Relaxed structures: MoN

A uniaxial stress strained MoN along [1-100]. Positive strain is tensile. The atoms and the rest of the lattice relaxed, so that the only stress is the imposed one.

MoN (P63/mmc), +1.5% uniaxial strain along [1-100], relaxed in PBE (Quantum ESPRESSO):
{"group": "Cmcm", "cell": {"a": 2.847, "b": 5.025, "c": 5.66}, "sites": [["Mo", "4a", 0, 0, 0], ["N", "4c", 0, 0.331, 0.75]]}

MoN (P63/mmc), +3% uniaxial strain along [1-100], relaxed in PBE (Quantum ESPRESSO):
{"group": "Cmcm", "cell": {"a": 2.835, "b": 5.099, "c": 5.643}, "sites": [["Mo", "4a", 0, 0, 0], ["N", "4c", 0, 0.3287, 0.75]]}

MoN (P63/mmc), +3% uniaxial strain along [1-100], other dimensions held, relaxed in PBE (Quantum ESPRESSO):
{"group": "Cmcm", "cell": {"a": 2.858, "b": 5.099, "c": 5.678}, "sites": [["Mo", "4a", 0, 0, 0], ["N", "4c", 0, 0.3298, 0.75]]}
